Relaxed structures from a DFT study of Pd on Zr's site in ZrO2 (Pca21)

They can include metastable forms and reference structures, such as a clean host or a free molecule. Learned potentials proposed many of the starting structures, and made any amorphous part.

A periodic cell (O64PdZr31), relaxed in HSE06:
96
Lattice="10.5722 0 0 5.2861 -10.1442 0 5.2861 0 -10.1948" pbc="T T T"
Zr 16.009 -8.946 -10.186
Zr 18.7 -6.327 -10.16
Zr 13.39 -6.214 -10.165
Pd 11.004 -8.888 -9.963
O 20.054 -9.923 -9.033
O 14.681 -9.97 -8.921
O 12.013 -5.233 -8.89
O 17.312 -5.243 -8.913
O 9.373 -4.865 -8.892
O 14.657 -4.879 -8.908
O 6.757 -0.09 -8.939
O 12.053 -0.144 -8.918
O 16.584 -7.921 -8.386
O 13.939 -7.251 -8.368
O 6.027 -2.831 -8.419
O 11.307 -2.845 -8.413
O 8.637 -2.176 -8.394
O 13.943 -2.16 -8.361
O 11.26 -7.927 -8.276
O 8.642 -7.233 -8.336
Zr 18.36 -8.931 -7.656
Zr 5.125 -1.164 -7.675
Zr 10.431 -1.181 -7.651
Zr 13.11 -8.919 -7.599
Zr 10.387 -6.193 -7.598
Zr 15.711 -6.245 -7.631
Zr 7.759 -3.876 -7.639
Zr 13.053 -3.856 -7.62
O 9.146 -9.961 -6.41
O 14.438 -9.967 -6.382
O 6.478 -5.236 -6.357
O 14.413 -4.891 -6.351
O 6.512 -0.169 -6.394
O 11.789 -0.169 -6.372
O 11.766 -5.215 -6.345
O 9.112 -4.896 -6.349
O 9.855 -2.209 -5.877
O 7.219 -7.942 -5.844
O 12.506 -7.932 -5.825
O 9.855 -7.26 -5.8
O 15.14 -7.286 -5.847
O 7.198 -2.867 -5.848
O 12.491 -2.851 -5.839
O 4.571 -2.193 -5.848
Zr 10.736 -8.958 -5.107
Zr 16.028 -8.965 -5.099
Zr 8.083 -6.269 -5.066
Zr 13.394 -6.251 -5.066
Zr 5.441 -3.877 -5.075
Zr 10.727 -3.859 -5.054
Zr 8.096 -1.196 -5.109
Zr 13.387 -1.179 -5.106
O 14.655 -9.978 -3.865
O 9.354 -9.967 -3.838
O 6.727 -5.246 -3.805
O 12.024 -5.249 -3.81
O 9.378 -4.929 -3.809
O 14.668 -4.922 -3.792
O 6.713 -0.193 -3.833
O 12.011 -0.192 -3.809
O 8.66 -2.26 -3.365
O 6.011 -7.942 -3.31
O 11.265 -7.948 -3.302
O 13.939 -7.292 -3.273
O 6.002 -2.87 -3.285
O 11.291 -2.882 -3.274
O 3.36 -2.226 -3.315
O 8.611 -7.282 -3.24
Zr 13.033 -8.98 -2.552
Zr 7.768 -3.89 -2.551
Zr 5.101 -1.19 -2.561
Zr 7.718 -8.978 -2.532
Zr 5.132 -6.32 -2.498
Zr 10.408 -6.277 -2.538
Zr 13.055 -3.904 -2.54
Zr 10.365 -1.169 -2.522
O 8.915 -0.042 -1.433
O 9.063 -10.009 -1.283
O 6.506 -5.27 -1.252
O 11.776 -5.255 -1.269
O 9.136 -4.9 -1.263
O 6.378 -0.161 -1.265
O 1.073 -0.082 -1.259
O 3.854 -4.977 -1.243
O 1.922 -2.856 -0.766
O 7.197 -2.874 -0.761
O 4.542 -2.243 -0.758
O 12.494 -7.951 -0.741
O 4.644 -7.389 -0.673
O 9.829 -7.279 -0.734
O 9.842 -2.251 -0.749
O 7.232 -7.973 -0.627
Zr 5.458 -3.897 -0.001
Zr 10.746 -3.893 -0.013
Zr 2.813 -1.21 -0.004
Zr 8.081 -1.192 -0.016

A periodic cell (O64PdZr31, charge -1, net moment 1 μB), relaxed in HSE06:
96
Lattice="10.5722 0 0 5.2861 -10.1442 0 5.2861 0 -10.1948" pbc="T T T"
Zr 18.679 -6.296 -10.17
Zr 13.371 -6.249 -10.186
Pd 10.865 -8.811 -9.962
O 19.939 -9.887 -8.996
O 6.687 -0.092 -8.969
O 14.639 -9.967 -8.94
O 11.994 -5.251 -8.902
O 17.283 -5.248 -8.904
O 9.348 -4.852 -8.908
O 14.637 -4.881 -8.91
O 12.004 -0.168 -8.947
O 16.567 -7.937 -8.383
O 13.925 -7.26 -8.374
O 11.289 -2.865 -8.401
O 5.999 -2.842 -8.391
O 8.614 -2.166 -8.371
O 13.928 -2.155 -8.371
O 8.628 -7.22 -8.323
O 11.293 -7.921 -8.041
Zr 18.342 -8.946 -7.683
Zr 10.403 -1.181 -7.673
Zr 5.117 -1.134 -7.702
Zr 13.072 -8.94 -7.621
Zr 10.376 -6.197 -7.591
Zr 15.697 -6.247 -7.638
Zr 7.752 -3.868 -7.646
Zr 13.05 -3.865 -7.638
O 14.447 -9.968 -6.391
O 9.156 -9.947 -6.411
O 6.476 -5.237 -6.36
O 14.412 -4.887 -6.36
O 6.519 -0.196 -6.395
O 11.795 -0.173 -6.416
O 11.778 -5.224 -6.344
O 9.115 -4.886 -6.348
O 4.582 -2.189 -5.855
O 9.871 -2.203 -5.862
O 7.228 -7.945 -5.842
O 15.156 -7.266 -5.838
O 7.215 -2.88 -5.826
O 12.501 -2.859 -5.839
O 12.564 -7.984 -5.725
O 9.868 -7.23 -5.739
Zr 16.035 -8.97 -5.126
Zr 10.756 -8.949 -5.118
Zr 8.083 -6.271 -5.064
Zr 13.4 -6.255 -5.062
Zr 5.444 -3.874 -5.086
Zr 10.736 -3.866 -5.059
Zr 8.108 -1.196 -5.111
Zr 13.4 -1.177 -5.129
O 14.661 -9.972 -3.868
O 12.008 -0.163 -3.891
O 9.363 -9.974 -3.85
O 6.73 -5.247 -3.804
O 12.025 -5.25 -3.807
O 9.379 -4.917 -3.807
O 14.674 -4.92 -3.801
O 6.721 -0.195 -3.838
O 5.998 -7.96 -3.298
O 11.263 -7.965 -3.268
O 6.002 -2.872 -3.285
O 11.297 -2.884 -3.267
O 3.36 -2.217 -3.313
O 8.661 -2.25 -3.348
O 8.61 -7.275 -3.228
O 13.936 -7.277 -3.248
Zr 13.052 -8.985 -2.559
Zr 7.772 -3.884 -2.551
Zr 5.118 -1.18 -2.571
Zr 7.722 -9.008 -2.538
Zr 5.132 -6.313 -2.5
Zr 10.397 -6.284 -2.541
Zr 13.058 -3.896 -2.53
Zr 10.41 -1.162 -2.526
O 14.295 -10.134 -1.413
O 1.354 -0.357 -1.388
O 9.161 -9.949 -1.287
O 6.496 -5.255 -1.256
O 11.772 -5.277 -1.269
O 3.854 -4.945 -1.259
O 9.127 -4.902 -1.264
O 6.445 -0.178 -1.286
O 7.204 -2.872 -0.75
O 4.548 -2.217 -0.763
O 7.172 -7.967 -0.683
O 12.497 -7.965 -0.726
O 4.581 -7.298 -0.659
O 9.832 -7.268 -0.716
O 1.959 -2.94 -0.698
O 9.864 -2.234 -0.735
Zr 10.727 -8.963 -0.015
Zr 5.443 -3.889 -0.005
Zr 10.746 -3.899 -0.004
Zr 2.792 -1.174 -0.048
Zr 8.093 -1.174 -0.035

A periodic cell (O64PdZr31, charge -2), relaxed in HSE06:
96
Lattice="10.5722 0 0 5.2861 -10.1442 0 5.2861 0 -10.1948" pbc="T T T"
Zr 18.69 -6.285 -10.187
Pd 10.857 -8.757 -10.011
O 14.642 -9.982 -8.969
O 19.899 -9.89 -9.015
O 11.985 -0.185 -8.97
O 6.691 -0.062 -8.987
O 11.966 -5.308 -8.883
O 17.27 -5.256 -8.906
O 9.333 -4.859 -8.917
O 14.624 -4.892 -8.912
O 16.552 -7.949 -8.378
O 13.857 -7.273 -8.361
O 11.286 -2.89 -8.397
O 6.001 -2.838 -8.397
O 8.621 -2.176 -8.375
O 13.93 -2.172 -8.381
O 8.642 -7.225 -8.312
Zr 18.346 -8.965 -7.717
Zr 7.753 -3.879 -7.66
Zr 10.401 -1.186 -7.695
Zr 5.118 -1.103 -7.747
Zr 13.047 -8.969 -7.602
Zr 15.684 -6.253 -7.645
Zr 13.048 -3.884 -7.645
O 11.211 -8.061 -7.481
Zr 10.37 -6.25 -7.53
O 14.466 -9.976 -6.422
O 9.171 -9.944 -6.442
O 6.471 -5.244 -6.368
O 9.123 -4.895 -6.364
O 14.419 -4.885 -6.367
O 6.567 -0.282 -6.402
O 11.811 -0.181 -6.445
O 11.797 -5.251 -6.323
O 7.25 -7.953 -5.853
O 4.588 -2.184 -5.872
O 9.879 -2.207 -5.868
O 15.179 -7.249 -5.841
O 7.237 -2.914 -5.814
O 12.507 -2.867 -5.847
O 9.856 -7.142 -5.583
O 12.701 -8.075 -5.519
Zr 16.045 -8.972 -5.155
Zr 10.805 -8.898 -5.216
Zr 13.417 -1.166 -5.152
Zr 5.445 -3.86 -5.097
Zr 10.741 -3.872 -5.062
Zr 8.11 -1.199 -5.123
Zr 8.054 -6.264 -5.044
Zr 13.419 -6.251 -5.037
O 14.661 -9.962 -3.897
O 9.364 -9.946 -3.896
O 6.705 -0.199 -3.86
O 12.001 -0.155 -3.928
O 6.721 -5.227 -3.794
O 12.024 -5.242 -3.8
O 9.365 -4.887 -3.805
O 14.676 -4.913 -3.809
O 5.994 -7.951 -3.337
O 5.998 -2.855 -3.292
O 11.293 -2.878 -3.274
O 3.361 -2.205 -3.334
O 8.656 -2.237 -3.346
O 11.243 -7.969 -3.24
O 8.58 -7.239 -3.182
O 13.937 -7.24 -3.198
Zr 7.72 -9.007 -2.563
Zr 13.036 -8.976 -2.602
Zr 10.384 -6.282 -2.551
Zr 5.116 -1.145 -2.609
Zr 5.135 -6.314 -2.489
Zr 7.768 -3.867 -2.547
Zr 13.054 -3.877 -2.53
Zr 10.411 -1.147 -2.535
O 1.424 -0.43 -1.455
O 8.983 -0.004 -1.461
O 9.179 -9.924 -1.312
O 11.769 -5.276 -1.273
O 3.851 -4.909 -1.271
O 9.12 -4.894 -1.264
O 6.446 -0.175 -1.309
O 6.49 -5.234 -1.248
O 4.55 -2.204 -0.774
O 12.509 -7.975 -0.713
O 7.179 -7.946 -0.748
O 4.571 -7.241 -0.678
O 9.842 -7.248 -0.691
O 1.962 -2.955 -0.687
O 7.202 -2.871 -0.741
O 9.872 -2.226 -0.74
Zr 2.799 -1.159 -0.064
Zr 8.095 -1.164 -0.052
Zr 10.728 -8.96 -0.037
Zr 8.062 -6.265 -0.009
Zr 5.422 -3.888 -0.003
Zr 10.743 -3.9 -0.005

A periodic cell (O64PdZr31, charge -3, net moment 1 μB), relaxed in HSE06:
96
Lattice="10.5722 0 0 5.2861 -10.1442 0 5.2861 0 -10.1948" pbc="T T T"
Zr 16.029 -3.905 -10.186
Pd 10.906 -8.665 -9.971
O 14.638 -9.985 -8.963
O 11.953 -0.212 -8.963
O 19.817 -10.005 -8.916
O 11.963 -5.321 -8.887
O 17.27 -5.269 -8.907
O 9.335 -4.882 -8.927
O 14.635 -4.915 -8.909
O 6.744 -0.212 -8.874
O 16.551 -7.972 -8.366
O 13.849 -7.299 -8.371
O 5.995 -2.881 -8.37
O 11.286 -2.91 -8.376
O 8.649 -2.219 -8.372
O 13.937 -2.249 -8.376
O 8.64 -7.247 -8.32
Zr 18.353 -9.001 -7.714
Zr 15.686 -6.274 -7.653
Zr 7.754 -3.898 -7.662
Zr 10.396 -1.199 -7.695
Zr 5.115 -1.13 -7.716
Zr 13.029 -9.006 -7.608
Zr 10.372 -6.288 -7.552
Zr 13.048 -3.915 -7.646
O 11.183 -8.122 -7.474
O 9.169 -9.958 -6.397
O 14.46 -9.995 -6.415
O 6.476 -5.264 -6.37
O 9.135 -4.907 -6.376
O 14.427 -4.902 -6.371
O 11.813 -0.2 -6.437
O 11.797 -5.279 -6.328
O 6.555 -0.294 -6.344
O 7.258 -7.967 -5.851
O 9.882 -2.213 -5.853
O 15.177 -7.262 -5.849
O 7.248 -2.923 -5.811
O 12.516 -2.889 -5.829
O 4.586 -2.203 -5.846
O 9.864 -7.146 -5.606
O 12.695 -8.075 -5.532
Zr 16.053 -8.974 -5.156
Zr 10.804 -8.905 -5.2
Zr 8.066 -6.273 -5.054
Zr 5.458 -3.877 -5.098
Zr 10.745 -3.883 -5.071
Zr 8.112 -1.205 -5.101
Zr 13.414 -1.179 -5.131
Zr 13.418 -6.262 -5.046
O 9.38 -9.955 -3.878
O 14.671 -9.957 -3.883
O 12 -0.16 -3.919
O 6.743 -5.212 -3.804
O 12.023 -5.241 -3.804
O 9.373 -4.877 -3.81
O 14.674 -4.906 -3.824
O 6.72 -0.192 -3.83
O 6.005 -7.93 -3.371
O 5.995 -2.85 -3.291
O 11.284 -2.867 -3.275
O 3.358 -2.191 -3.307
O 8.651 -2.224 -3.323
O 11.258 -7.963 -3.235
O 8.625 -7.244 -3.24
O 13.934 -7.239 -3.218
Zr 7.736 -8.982 -2.572
Zr 13.051 -8.973 -2.58
Zr 10.394 -6.277 -2.553
Zr 5.126 -1.141 -2.586
Zr 5.131 -6.299 -2.495
Zr 7.769 -3.862 -2.539
Zr 13.043 -3.864 -2.533
Zr 10.419 -1.135 -2.513
O 14.282 -10.141 -1.432
O 1.421 -0.398 -1.435
O 9.184 -9.912 -1.304
O 11.782 -5.264 -1.277
O 6.484 -5.201 -1.259
O 9.125 -4.891 -1.27
O 3.847 -4.817 -1.284
O 6.455 -0.167 -1.296
O 7.299 -7.847 -0.903
O 4.531 -7.122 -0.754
O 12.523 -7.981 -0.703
O 9.897 -7.225 -0.685
O 1.947 -2.935 -0.68
O 7.202 -2.866 -0.73
O 4.564 -2.175 -0.748
O 9.876 -2.23 -0.728
Zr 10.729 -8.957 -0.03
Zr 8.064 -6.27 -0.017
Zr 13.417 -6.267 -0.018
Zr 5.418 -3.876 -0.005
Zr 8.106 -1.164 -0.022
Zr 2.785 -1.145 -0.045

A periodic cell (O64PdZr31, charge -4), relaxed in HSE06:
96
Lattice="10.5722 0 0 5.2861 -10.1442 0 5.2861 0 -10.1948" pbc="T T T"
Zr 16.017 -3.915 -10.174
Zr 10.693 -3.834 -10.177
Zr 13.399 -1.153 -10.192
Zr 13.315 -6.301 -10.131
Pd 11.388 -8.094 -9.708
O 14.607 -9.985 -8.96
O 11.933 -0.211 -8.964
O 19.793 -10.047 -8.879
O 17.279 -5.28 -8.905
O 12.004 -5.211 -8.866
O 9.358 -4.912 -8.927
O 14.648 -4.925 -8.907
O 6.761 -0.398 -8.782
O 16.552 -7.985 -8.374
O 11.303 -2.874 -8.356
O 8.683 -2.275 -8.399
O 13.953 -2.273 -8.385
O 8.624 -7.252 -8.344
O 13.906 -7.257 -8.288
O 5.979 -2.935 -8.346
Zr 18.371 -9.011 -7.72
O 11.119 -8.164 -7.674
Zr 7.749 -3.905 -7.656
Zr 10.379 -1.198 -7.692
Zr 5.123 -1.136 -7.702
Zr 12.985 -8.999 -7.641
Zr 10.393 -6.281 -7.592
Zr 15.705 -6.282 -7.649
Zr 13.069 -3.9 -7.623
O 9.169 -9.966 -6.367
O 14.447 -10.012 -6.415
O 9.14 -4.909 -6.374
O 14.444 -4.901 -6.355
O 11.823 -0.225 -6.442
O 6.489 -5.274 -6.349
O 11.794 -5.28 -6.328
O 6.526 -0.257 -6.295
O 7.263 -7.977 -5.883
O 15.177 -7.28 -5.856
O 7.244 -2.906 -5.824
O 12.52 -2.901 -5.803
O 4.581 -2.228 -5.834
O 9.882 -2.222 -5.845
O 9.884 -7.188 -5.694
O 12.619 -8.029 -5.64
Zr 16.046 -8.993 -5.188
Zr 10.783 -8.932 -5.14
Zr 8.089 -6.293 -5.076
Zr 13.431 -6.274 -5.059
Zr 5.468 -3.899 -5.076
Zr 10.745 -3.893 -5.064
Zr 8.111 -1.202 -5.085
Zr 13.419 -1.199 -5.123
O 9.395 -9.992 -3.86
O 14.688 -9.979 -3.878
O 12.005 -0.186 -3.919
O 6.795 -5.214 -3.794
O 12.041 -5.248 -3.799
O 9.4 -4.909 -3.806
O 14.707 -4.932 -3.802
O 6.749 -0.175 -3.797
O 6.005 -7.939 -3.478
O 8.685 -7.308 -3.337
O 13.944 -7.28 -3.293
O 11.283 -2.877 -3.264
O 5.998 -2.838 -3.299
O 3.355 -2.209 -3.292
O 8.655 -2.243 -3.324
O 11.271 -7.955 -3.241
Zr 7.715 -8.99 -2.609
Zr 5.127 -1.161 -2.556
Zr 13.069 -8.955 -2.538
Zr 5.179 -6.366 -2.457
Zr 10.378 -6.285 -2.532
Zr 7.765 -3.866 -2.51
Zr 13.053 -3.884 -2.524
Zr 10.42 -1.144 -2.499
O 1.363 -0.31 -1.399
O 8.989 -0.01 -1.422
O 9.138 -9.891 -1.299
O 11.762 -5.271 -1.267
O 9.102 -4.904 -1.268
O 3.825 -4.823 -1.253
O 6.432 -0.158 -1.282
O 7.161 -7.61 -1.225
O 6.419 -5.129 -1.241
O 4.407 -7.239 -0.875
O 12.456 -7.965 -0.717
O 9.82 -7.259 -0.679
O 1.926 -2.916 -0.692
O 7.188 -2.83 -0.734
O 4.547 -2.154 -0.748
O 9.869 -2.243 -0.726
Zr 10.705 -8.971 -0.022
Zr 13.427 -6.286 -0.018
Zr 2.736 -1.13 -0.038

A periodic cell (O64PdZr31, charge +2, net moment 2 μB), relaxed in HSE06:
96
Lattice="10.5722 0 0 5.2861 -10.1442 0 5.2861 0 -10.1948" pbc="T T T"
Zr 16.012 -8.945 -10.172
Zr 13.408 -6.224 -10.159
Zr 10.753 -3.911 -10.182
Zr 16.003 -3.857 -10.193
Zr 18.577 -6.272 -10.099
Pd 11.054 -8.959 -9.934
O 20.091 -9.961 -9.029
O 14.713 -9.98 -8.92
O 12.017 -5.248 -8.896
O 17.288 -5.217 -8.897
O 9.364 -4.886 -8.906
O 14.654 -4.882 -8.902
O 6.8 -0.109 -8.914
O 12.076 -0.134 -8.913
O 16.612 -7.889 -8.413
O 13.957 -7.26 -8.367
O 8.654 -7.242 -8.362
O 11.317 -2.852 -8.427
O 6.036 -2.819 -8.421
O 8.661 -2.186 -8.404
O 13.95 -2.174 -8.38
O 11.271 -7.952 -8.258
Zr 5.132 -1.172 -7.654
Zr 13.133 -8.916 -7.575
Zr 18.367 -8.927 -7.648
Zr 10.389 -6.223 -7.613
Zr 15.703 -6.241 -7.612
Zr 7.765 -3.852 -7.631
Zr 13.065 -3.864 -7.631
Zr 10.446 -1.187 -7.645
O 9.147 -9.958 -6.41
O 14.453 -9.976 -6.373
O 6.491 -5.227 -6.354
O 11.773 -5.241 -6.359
O 9.132 -4.892 -6.358
O 6.516 -0.169 -6.385
O 11.795 -0.164 -6.363
O 14.407 -4.889 -6.344
O 7.207 -7.93 -5.853
O 7.192 -2.85 -5.855
O 9.836 -2.224 -5.89
O 12.507 -7.936 -5.808
O 9.845 -7.262 -5.811
O 15.133 -7.277 -5.832
O 12.452 -2.85 -5.844
O 4.542 -2.193 -5.846
Zr 10.706 -3.909 -5.161
Zr 10.725 -8.968 -5.114
Zr 16.028 -8.956 -5.107
Zr 8.092 -6.275 -5.076
Zr 13.38 -6.25 -5.063
Zr 5.448 -3.853 -5.101
Zr 8.091 -1.183 -5.111
Zr 13.364 -1.174 -5.119
O 14.603 -9.918 -3.862
O 9.328 -9.982 -3.836
O 6.733 -5.238 -3.807
O 12.03 -5.197 -3.8
O 9.403 -4.889 -3.808
O 14.686 -4.899 -3.804
O 6.689 -0.199 -3.833
O 11.966 -0.208 -3.785
O 8.707 -2.248 -3.355
O 6.018 -7.944 -3.309
O 11.264 -7.928 -3.318
O 5.994 -2.861 -3.295
O 11.32 -2.8 -3.288
O 3.255 -2.259 -3.322
O 8.611 -7.273 -3.25
O 13.957 -7.26 -3.243
Zr 12.996 -8.952 -2.585
Zr 5.18 -6.257 -2.62
Zr 5.091 -1.183 -2.554
Zr 7.736 -8.974 -2.526
Zr 10.397 -6.267 -2.539
Zr 13.133 -3.976 -2.475
Zr 7.773 -3.866 -2.545
Zr 10.294 -1.027 -2.491
O 14.188 -10.116 -1.403
O 9.055 -10.038 -1.285
O 11.751 -5.237 -1.255
O 9.121 -4.895 -1.266
O 6.363 -0.154 -1.268
O 6.477 -5.316 -1.245
O 3.859 -5.095 -1.24
O 1.076 -0.08 -1.226
O 12.55 -7.928 -0.752
O 1.922 -2.886 -0.754
O 7.194 -2.879 -0.769
O 4.52 -2.303 -0.808
O 9.833 -2.233 -0.789
O 4.701 -7.559 -0.66
O 9.844 -7.287 -0.749
O 7.263 -7.995 -0.608
Zr 2.829 -1.244 -0.002
Zr 8.075 -1.195 -0.006

A periodic cell (O64PdZr31, charge +2), relaxed in DD-RSH-CAM:
96
Lattice="10.5722 0 0 5.2861 -10.1442 0 5.2861 0 -10.1948" pbc="T T T"
Zr 16.016 -8.928 -10.161
Zr 10.733 -3.906 -10.178
Zr 16.008 -3.833 -10.184
Zr 8.142 -1.25 -10.191
Zr 13.368 -1.197 -10.19
Zr 18.504 -6.197 -10.088
Zr 13.439 -6.096 -10.126
Pd 11.112 -9.123 -9.837
O 20.181 -10.06 -9.013
O 14.754 -10.004 -8.919
O 11.996 -5.236 -8.883
O 17.275 -5.189 -8.868
O 9.351 -4.885 -8.9
O 14.643 -4.889 -8.903
O 12.133 -0.077 -8.906
O 6.854 -0.214 -8.804
O 16.616 -7.835 -8.457
O 8.704 -7.297 -8.487
O 11.32 -2.825 -8.456
O 13.928 -7.292 -8.442
O 6.027 -2.839 -8.407
O 8.674 -2.211 -8.414
O 13.952 -2.197 -8.369
O 11.266 -8.02 -8.229
Zr 18.364 -8.894 -7.619
Zr 10.369 -6.232 -7.603
Zr 15.678 -6.248 -7.59
Zr 7.77 -3.839 -7.6
Zr 13.022 -3.84 -7.592
Zr 5.148 -1.229 -7.586
Zr 10.438 -1.202 -7.618
Zr 13.129 -8.9 -7.511
O 9.103 -9.99 -6.404
O 14.418 -10.004 -6.358
O 9.076 -4.943 -6.357
O 11.754 -0.149 -6.354
O 6.438 -5.217 -6.343
O 11.715 -5.211 -6.328
O 14.363 -4.916 -6.35
O 6.484 -0.15 -6.325
O 17.737 -7.897 -5.915
O 9.793 -7.309 -5.871
O 15.075 -7.325 -5.899
O 7.164 -2.828 -5.868
O 12.442 -2.83 -5.864
O 9.812 -2.252 -5.894
O 12.477 -7.906 -5.811
O 4.519 -2.217 -5.836
Zr 16.001 -8.96 -5.092
Zr 10.719 -8.948 -5.094
Zr 8.07 -6.281 -5.073
Zr 5.433 -3.853 -5.088
Zr 8.082 -1.187 -5.074
Zr 13.357 -1.195 -5.103
Zr 13.354 -6.239 -5.043
Zr 10.706 -3.858 -5.029
O 9.342 -9.972 -3.831
O 14.662 -9.981 -3.849
O 6.72 -5.22 -3.814
O 12.034 -5.229 -3.777
O 9.371 -4.95 -3.805
O 14.666 -4.888 -3.817
O 6.708 -0.172 -3.801
O 12.008 -0.179 -3.802
O 6.077 -7.896 -3.393
O 8.679 -2.257 -3.365
O 11.283 -7.906 -3.325
O 8.636 -7.319 -3.3
O 14.019 -7.3 -3.28
O 11.303 -2.861 -3.27
O 6.016 -2.842 -3.314
O 3.353 -2.227 -3.315
Zr 5.194 -6.215 -2.656
Zr 7.763 -9.021 -2.625
Zr 13.03 -8.961 -2.55
Zr 5.108 -1.191 -2.551
Zr 10.387 -6.277 -2.532
Zr 7.762 -3.85 -2.537
Zr 13.043 -3.88 -2.521
Zr 10.351 -1.159 -2.497
O 8.91 -0.013 -1.406
O 9.021 -9.989 -1.27
O 3.844 -5.165 -1.25
O 6.505 -5.22 -1.272
O 9.13 -4.864 -1.254
O 11.71 -5.236 -1.226
O 1.126 -0.138 -1.203
O 6.347 -0.119 -1.247
O 12.553 -7.88 -0.781
O 5.458 -7.545 -0.796
O 9.698 -7.325 -0.777
O 7.179 -2.84 -0.777
O 4.519 -2.296 -0.811
O 9.828 -2.238 -0.767
O 6.856 -7.779 -0.72
O 1.928 -2.891 -0.743

A periodic cell (O64PdZr31, charge +1, net moment 1 μB), relaxed in DD-RSH-CAM:
96
Lattice="10.5722 0 0 5.2861 -10.1442 0 5.2861 0 -10.1948" pbc="T T T"
Zr 16.023 -8.943 -10.161
Zr 10.744 -3.902 -10.177
Zr 16 -3.865 -10.182
Zr 8.121 -1.239 -10.186
Zr 18.579 -6.25 -10.107
Zr 13.403 -6.228 -10.141
Pd 11.06 -8.963 -9.936
O 20.118 -9.976 -9.032
O 14.743 -9.997 -8.916
O 12.03 -5.228 -8.884
O 17.313 -5.199 -8.888
O 9.386 -4.893 -8.9
O 14.675 -4.904 -8.899
O 6.82 -0.084 -8.92
O 12.108 -0.11 -8.909
O 16.621 -7.869 -8.432
O 13.961 -7.277 -8.381
O 8.659 -7.245 -8.375
O 6.045 -2.802 -8.438
O 11.324 -2.826 -8.447
O 8.67 -2.198 -8.414
O 13.964 -2.194 -8.4
O 11.277 -7.922 -8.29
Zr 5.128 -1.18 -7.65
Zr 13.125 -8.909 -7.565
Zr 18.365 -8.909 -7.629
Zr 10.385 -6.208 -7.574
Zr 15.701 -6.247 -7.602
Zr 7.769 -3.848 -7.61
Zr 13.05 -3.849 -7.612
Zr 10.45 -1.189 -7.625
O 9.118 -9.975 -6.403
O 14.424 -9.982 -6.371
O 14.377 -4.908 -6.351
O 6.488 -0.145 -6.385
O 11.765 -0.142 -6.354
O 6.449 -5.202 -6.349
O 11.738 -5.197 -6.329
O 9.084 -4.917 -6.347
O 7.191 -7.904 -5.871
O 15.117 -7.297 -5.854
O 7.175 -2.831 -5.874
O 12.464 -2.82 -5.872
O 4.54 -2.206 -5.875
O 9.83 -2.232 -5.895
O 12.49 -7.91 -5.836
O 9.825 -7.289 -5.829
Zr 10.728 -8.959 -5.093
Zr 16.024 -8.952 -5.081
Zr 8.084 -6.273 -5.056
Zr 13.369 -6.247 -5.059
Zr 5.435 -3.842 -5.085
Zr 8.092 -1.187 -5.1
Zr 13.369 -1.177 -5.089
Zr 10.72 -3.848 -5.038
O 14.666 -9.989 -3.861
O 9.371 -9.984 -3.834
O 6.726 -5.231 -3.797
O 12.045 -5.226 -3.786
O 9.39 -4.941 -3.804
O 14.678 -4.907 -3.817
O 6.722 -0.18 -3.832
O 12.024 -0.16 -3.787
O 8.669 -2.274 -3.385
O 6.033 -7.909 -3.322
O 11.284 -7.918 -3.325
O 8.627 -7.303 -3.263
O 13.979 -7.3 -3.277
O 6.013 -2.853 -3.311
O 11.307 -2.854 -3.293
O 3.368 -2.242 -3.338
Zr 13.024 -8.976 -2.565
Zr 5.152 -6.239 -2.617
Zr 5.099 -1.194 -2.55
Zr 7.73 -8.97 -2.508
Zr 10.398 -6.278 -2.527
Zr 7.774 -3.87 -2.541
Zr 13.047 -3.881 -2.516
Zr 10.357 -1.168 -2.514
O 8.901 -0.036 -1.429
O 9.043 -10.046 -1.281
O 3.821 -5.077 -1.254
O 9.09 -4.923 -1.256
O 6.361 -0.133 -1.26
O 6.445 -5.308 -1.232
O 11.723 -5.225 -1.242
O 1.051 -0.087 -1.235
O 12.559 -7.913 -0.767
O 9.837 -7.307 -0.756
O 1.906 -2.85 -0.772
O 7.178 -2.868 -0.789
O 4.52 -2.295 -0.797
O 9.813 -2.267 -0.787
O 4.691 -7.561 -0.674
O 7.25 -7.988 -0.609
Zr 8.081 -1.202 -0.008
